Computed properties of HfZr3P4 (Pm-3m)

The starting structure is a calculated one from the Alexandria database (agm003562840).

Method
Structure relaxed by r2SCAN in our DFT code. Relaxed separately: the hybrid HSE06 (our DFT code), PBEsol (our DFT code) and the machine-learned potential PET-OMAD-S.

Computing times, on virtual CPUs of a shared AMD EPYC server
Method | k-points | One run
r2SCAN (our DFT code) | 7×7×7 | 28 s on 1 CPU
r2SCAN (VASP) | 7×7×7 | not given
PBEsol (our DFT code) | 7×7×7 | 20 s on 1 CPU
r2SCAN-L (VASP) | 7×7×7 | not given
r2SCAN+rVV10+SOC (our DFT code) | 7×7×7 | 45 s on 1 CPU
HSE06 (our DFT code) | 6×6×6 | 28 s on 4 CPUs
PET-OMAD-S | n/a | under 1 s on 1 CPU
One run is the wall time to compute the 8-atom cell from scratch, at fixed geometry with those k-points, plus any analysis of its bands, orbitals and charges, which differs between methods.

The formation energy's elemental references include orthorhombic P. HSE06 tends to make a metal's bands too wide and its moments too large, so a GGA is often nearer to measurement. The density of states is a broadened average over interpolated bands, and can be 20% or more from the value at the Fermi level itself.

Structure
The crystal is cubic (Pm-3m). Its primitive cell in POSCAR format:
HfZr3P4
1.0
5.2745 0 0
0 5.2745 0
0 0 5.2745
P Zr Hf
4 3 1
Direct
0.5 0.5 0.5
0.5 0 0
0 0.5 0
0 0 0.5
0 0.5 0.5
0.5 0 0.5
0.5 0.5 0
0 0 0

Properties
Property | r2SCAN | HSE06 | PBEsol | PET-OMAD-S
Formation energy (eV/atom) | −1.482 | −1.467 | −1.408 | −1.411
Volume per atom (Å³) | 18.34 | 18.13 | 17.79 | 17.79
Bulk modulus (GPa) | n/a | 148 | 149 | 143
Density of states at E_F (states/eV per atom) | 0.40 | 0.40 | 0.41 | n/a
Highest phonon at Γ (cm⁻¹) | n/a | 357 | 353 | 355

It has no band gap in r2SCAN, and the states at the Fermi level are mainly Zr d. It has none in HSE06 either.

Stability
At 0 K, PBEsol finds an imaginary vibration in a supercell of 64 atoms, which may only come from too few k-points, though HSE06 finds no imaginary vibration at the zone centre.